Orthorhombic HfZr3CN3 from first principles

The starting structure is that of ZrN (Fm-3m), with 1/4 of the Zr replaced by Hf and 1/4 of the N replaced by C in one ordered arrangement.

Structure relaxed by PBEsol in our DFT code. Relaxed separately: the machine-learned potential PET-OMat-S and r2SCAN (our DFT code).

Computing times, on virtual CPUs of a shared AMD EPYC server
Method | k-points | One run
PBEsol (our DFT code) | 11×8×6 | 80 s on 1 CPU
r2SCAN (our DFT code) | 11×8×6 | 2.2 min on 1 CPU
MS1 (VASP) | 11×8×6 | not given
HSE06 (our DFT code) | 9×7×5 | 2.1 min on 4 CPUs
HSE03 (our DFT code) | 9×7×5 | 1.9 min on 4 CPUs
PET-OMat-S | n/a | under 1 s on 1 CPU
One run is the wall time to compute the 8-atom cell from scratch, at fixed geometry with those k-points, plus any analysis of its bands, orbitals and charges, which differs between methods.

The formation energy's elemental references include diamond-cubic C. The resistivity is only the part that phonons cause in a perfect, ordered crystal, by the Boltzmann equation with harmonic phonons and no thermal expansion. In tests, half of 74 compounds measured 1.1 to 2 times r2SCAN's value, or 1.2 to 2.1 times PBEsol's, in part from their defects. A quarter measured more, carbides often several times as much, and a few about a third less than was computed. Spin-orbit coupling is left out, and can matter with Hf: in tests with Ta, W, Re, Ir and Pt, leaving it out put the resistivity 4 to 36% low. The mean over directions is the inverse of the mean conductivity, and is near a polycrystal's value.

The crystal is orthorhombic (Pmm2). Its primitive cell in extended XYZ format, in Å:
8
Lattice="3.2313 0 0 0 4.5614 0 0 0 6.4737" pbc="T T T"
C 0 0 6.445
N 1.616 2.281 1.636
N 0 0 3.269
N 1.616 2.281 4.832
Zr 0 2.281 3.224
Zr 0 2.281 0.011
Zr 1.616 0 1.602
Hf 1.616 0 4.875

At 0 K, PBEsol finds no imaginary vibration in a supercell of 192 atoms.

Method | Formation energy (eV/atom) | Volume per atom (Å³) | Resistivity from phonons at 300 K (mean over directions), in μΩ cm | Bulk modulus (GPa)
PBEsol | −1.715 | 11.93 | 13.5 | 264
PET-OMat-S | −1.633 | 12.25 | n/a | 234
r2SCAN | −1.762 | 12.19 | 16.2 | n/a

It has no band gap in PBEsol, and the states at the Fermi level are mainly Zr d. It has none in HSE06 or HSE03 either.